Crystal record: Mo2IrRh (Cmmm)

The starting structure is a calculated one from the Alexandria database (agm003187149).

How was it computed?
The geometry is from r2SCAN (our DFT code, 500 eV cutoff) under symmetry constraints. Values from the hybrid HSE06 (our DFT code) follow a separate relaxation.

Computing times, on virtual CPUs of a shared AMD EPYC server
Method | k-points | One run
r2SCAN (our DFT code) | 8×8×14 | 46 s on 1 CPU
SCAN (VASP) | 8×8×14 | not given
MS-PBEl (VASP) | 8×8×14 | not given
HISS (our DFT code) | 7×7×11 | 36 s on 4 CPUs
HSE06 (our DFT code) | 7×7×11 | 36 s on 4 CPUs
One run is the wall time to compute the 4-atom cell from scratch, at fixed geometry with those k-points, plus any analysis of its bands, orbitals and charges, which differs between methods.

The plasma energy is the unscreened one, from the bands' slopes on the Fermi surface, which was sampled on a fine grid of its own, and not on the k-mesh. It is not the plasmon's energy, which is shifted by transitions between bands. Among metals that have been measured, Drude fits to optical data mostly come within 10% of such values for simple and noble metals. They are up to about 40% lower for transition metals and their compounds, and lower still for strongly correlated ones. The mean over directions is a root mean square. Spin-orbit coupling can matter with Ir: in tests on metals with 5d elements, it lowered the plasma energy by 5% typically and 17% at most. The resistivity is only the part that phonons cause in a perfect, ordered crystal, by the Boltzmann equation with harmonic phonons and no thermal expansion. In tests, half of 74 compounds measured 1.1 to 2 times r2SCAN's value, or 1.2 to 2.1 times PBEsol's, in part from their defects. A quarter measured more, carbides often several times as much, and a few about a third less than was computed. Spin-orbit coupling is left out, and can matter with Ir: in tests with Ta, W, Re, Ir and Pt, leaving it out put the resistivity 4 to 36% low. The mean over directions is the inverse of the mean conductivity, and is near a polycrystal's value. HSE06 tends to make a metal's bands too wide and its moments too large, so a GGA is often nearer to measurement.

Where are the atoms?
The crystal is orthorhombic (Cmmm). Its primitive cell in POSCAR format:
Mo2IrRh
1.0
2.7434 -3.8918 0
2.7434 3.8918 0
0 0 2.7391
Mo Rh Ir
2 1 1
Direct
0 0.5 0
0.5 0 0
0.5 0.5 0.5
0 0 0.5

What is known of its stability?
At 0 K, r2SCAN finds no imaginary vibration in a supercell of 180 atoms.

What does the calculation predict?
Property | Method and value
Formation energy (eV/atom) | r2SCAN gives −0.255, HSE06 gives −0.294
Volume per atom (Å³) | r2SCAN gives 14.62, HSE06 gives 14.38
Resistivity from phonons at 300 K (mean over directions), in μΩ cm | r2SCAN gives 7.1
Drude plasma energy (mean over directions), in eV | r2SCAN gives 7.35

It has no band gap in r2SCAN. It has none in HISS or HSE06 either.